Relaxed structures: HfCrFe2

A uniaxial stress strained HfCrFe2 along [001]. Positive strain is tensile. Indices refer to the conventional cell of the ordered crystal (P4/mmm). The atoms and the rest of the lattice relaxed, so that the only stress is the imposed one.

HfCrFe2 (P4/mmm), relaxed in PBE (GPAW):
{"group": "P4/mmm", "cell": {"a": 2.847, "c": 6.56}, "sites": [["Cr", "1d", 0.5, 0.5, 0.5], ["Fe", "2g", 0, 0, 0.298], ["Hf", "1c", 0.5, 0.5, 0]]}

HfCrFe2 (P4/mmm), relaxed in r2SCAN (GPAW):
{"group": "P4/mmm", "cell": {"a": 2.827, "c": 6.53}, "sites": [["Cr", "1d", 0.5, 0.5, 0.5], ["Fe", "2g", 0, 0, 0.2994], ["Hf", "1c", 0.5, 0.5, 0]]}

HfCrFe2 (P4/mmm), relaxed in PW91 (SIESTA):
{"group": "P4/mmm", "cell": {"a": 2.836, "c": 6.559}, "sites": [["Cr", "1d", 0.5, 0.5, 0.5], ["Fe", "2g", 0, 0, 0.2989], ["Hf", "1c", 0.5, 0.5, 0]]}

HfCrFe2 (P4/mmm), -1.2% uniaxial strain along [001], relaxed in PBEsol (VASP):
{"group": "P4/mmm", "cell": {"a": 2.811, "c": 6.387}, "sites": [["Cr", "1d", 0.5, 0.5, 0.5], ["Fe", "2g", 0, 0, 0.2976], ["Hf", "1c", 0.5, 0.5, 0]]}

HfCrFe2 (P4/mmm), -1.2% uniaxial strain along [001], relaxed in PBE (GPAW):
{"group": "P4/mmm", "cell": {"a": 2.858, "c": 6.481}, "sites": [["Cr", "1d", 0.5, 0.5, 0.5], ["Fe", "2g", 0, 0, 0.2974], ["Hf", "1c", 0.5, 0.5, 0]]}

HfCrFe2 (P4/mmm), -2.4% uniaxial strain along [001], relaxed in PBEsol (VASP):
{"group": "P4/mmm", "cell": {"a": 2.823, "c": 6.309}, "sites": [["Cr", "1d", 0.5, 0.5, 0.5], ["Fe", "2g", 0, 0, 0.297], ["Hf", "1c", 0.5, 0.5, 0]]}

HfCrFe2 (P4/mmm), -2.4% uniaxial strain along [001], relaxed in PBE (GPAW):
{"group": "P4/mmm", "cell": {"a": 2.871, "c": 6.402}, "sites": [["Cr", "1d", 0.5, 0.5, 0.5], ["Fe", "2g", 0, 0, 0.2968], ["Hf", "1c", 0.5, 0.5, 0]]}

HfCrFe2 (P4/mmm), -3.6% uniaxial strain along [001], relaxed in PBEsol (VASP):
{"group": "P4/mmm", "cell": {"a": 2.836, "c": 6.231}, "sites": [["Cr", "1d", 0.5, 0.5, 0.5], ["Fe", "2g", 0, 0, 0.2963], ["Hf", "1c", 0.5, 0.5, 0]]}

HfCrFe2 (P4/mmm), -3.6% uniaxial strain along [001], relaxed in PBE (GPAW):
{"group": "P4/mmm", "cell": {"a": 2.884, "c": 6.324}, "sites": [["Cr", "1d", 0.5, 0.5, 0.5], ["Fe", "2g", 0, 0, 0.2961], ["Hf", "1c", 0.5, 0.5, 0]]}

HfCrFe2 (P4/mmm), -3.6% uniaxial strain along [001], relaxed in r2SCAN (GPAW):
{"group": "P4/mmm", "cell": {"a": 2.861, "c": 6.299}, "sites": [["Cr", "1d", 0.5, 0.5, 0.5], ["Fe", "2g", 0, 0, 0.2974], ["Hf", "1c", 0.5, 0.5, 0]]}

HfCrFe2 (P4/mmm), -3.6% uniaxial strain along [001], relaxed in PW91 (SIESTA):
{"group": "P4/mmm", "cell": {"a": 2.873, "c": 6.322}, "sites": [["Cr", "1d", 0.5, 0.5, 0.5], ["Fe", "2g", 0, 0, 0.2974], ["Hf", "1c", 0.5, 0.5, 0]]}

HfCrFe2 (P4/mmm), -3.6% uniaxial strain along [001], other dimensions held, relaxed in PBEsol (VASP):
{"group": "P4/mmm", "cell": {"a": 2.8, "c": 6.231}, "sites": [["Cr", "1d", 0.5, 0.5, 0.5], ["Fe", "2g", 0, 0, 0.2959], ["Hf", "1c", 0.5, 0.5, 0]]}

HfCrFe2 (P4/mmm), -3.6% uniaxial strain along [001], other dimensions held, relaxed in PBE (GPAW):
{"group": "P4/mmm", "cell": {"a": 2.847, "c": 6.324}, "sites": [["Cr", "1d", 0.5, 0.5, 0.5], ["Fe", "2g", 0, 0, 0.2958], ["Hf", "1c", 0.5, 0.5, 0]]}
